Crystal record: MgMoIr2 (P4/mmm)

The starting structure is a calculated one from the Alexandria database (agm003186529).

Method
Structure relaxed by PBEsol in our DFT code. Relaxed separately: the machine-learned potential PET-OMat-S.

Computing times, on virtual CPUs of a shared AMD EPYC server
Method | k-points | One run
PBEsol (our DFT code) | 13×13×5 | 15 s on 1 CPU
r2SCAN (our DFT code) | 13×13×5 | 19 s on 1 CPU
v2-sregTM (VASP) | 13×13×5 | not given
HISS (our DFT code) | 11×11×4 | 51 s on 2 CPUs
HSE06 (our DFT code) | 11×11×4 | 41 s on 2 CPUs
RPA@r2SCAN (VASP) | n/a | not given
PET-OMat-S | n/a | under 1 s on 1 CPU
PBEsol+DMFT (w2dynamics) | 20×20×8 | not given
One run is the wall time to compute the 4-atom cell from scratch, at fixed geometry with those k-points, plus any analysis of its bands, orbitals and charges, which differs between methods. The RPA's time for a cell covers about twenty starts of its program, on the primitive cell and several k-meshes, which count as one run. DMFT's k-points and times are for primitive cells, which can have fewer atoms, and one run covers its bands and all the iterations of its loop.

The plasma energy is the unscreened one, from the bands' slopes on the Fermi surface, which was sampled on a fine grid of its own, and not on the k-mesh. It is not the plasmon's energy, which is shifted by transitions between bands. Among metals that have been measured, Drude fits to optical data mostly come within 10% of such values for simple and noble metals. They are up to about 40% lower for transition metals and their compounds, and lower still for strongly correlated ones. The mean over directions is a root mean square. Spin-orbit coupling can matter with Ir: in tests on metals with 5d elements, it lowered the plasma energy by 5% typically and 17% at most. The product ρλ of resistivity and mean free path follows from the Fermi surface alone, which was sampled on a fine grid of its own, and not on the k-mesh. It assumes one mean free path λ for all electrons, and gives neither ρ nor λ by itself. The smaller it is, the less resistivity a thin film's or wire's surfaces add. As a guide to real films it is rough: among metals that have been measured, fits to resistivity against thickness match it for some, and are larger for most, at times tenfold. The mean over directions is a harmonic one. Spin-orbit coupling can matter with Ir: in tests on W and Pt, it raised ρλ by 10 to 25%.

Structure
data_MgMoIr2
_symmetry_space_group_name_H-M 'P4/mmm'
_symmetry_Int_Tables_number 123
_cell_length_a 2.839
_cell_length_b 2.839
_cell_length_c 7.32
_cell_angle_alpha 90
_cell_angle_beta 90
_cell_angle_gamma 90
loop_
_atom_site_label
_atom_site_fract_x
_atom_site_fract_y
_atom_site_fract_z
Mg1 0 0 0
Mo1 0 0 0.5
Ir1 0.5 0.5 0.258

Stability
At 0 K, PBEsol finds an imaginary vibration in a supercell of 576 atoms, which may only come from too few k-points, though PBEsol in the program GPAW finds no imaginary vibration at the zone centre. The RPA's numerical error is about 5 meV per atom in a crystal with a clear gap and 15 in one without, or at times three times that, so it doesn't resolve smaller differences. In RPA@r2SCAN (VASP), at the PBEsol geometry and so with some strain energy, this crystal's formation energy from the elements is −0.328 eV/atom.

Properties
Formation energy (eV/atom): PBEsol gives −0.317, PET-OMat-S gives −0.360
Volume per atom (Å³): PBEsol gives 14.75, PET-OMat-S gives 15.15
Drude plasma energy (mean over directions), in eV: PBEsol gives 6.73
Resistivity times mean free path, ρλ (mean over directions), in 10⁻¹⁶ Ω m²: PBEsol gives 7.76

It has no band gap in PBEsol, and the states at the Fermi level are mainly Ir d and Mo d. It has none in HISS or HSE06 either. Local-orbital optB88-vdW in the program CP2K has no result, as it failed a test of convergence. Dynamical mean-field theory (PBEsol+DMFT in w2dynamics; U = 3.2 eV and J = 0.53 eV on Mo d) describes the paramagnet at 600 K. Such results depend on U and J. The paramagnet is a Fermi liquid. It has a mass enhancement of 1.0 and no large unscreened d moment.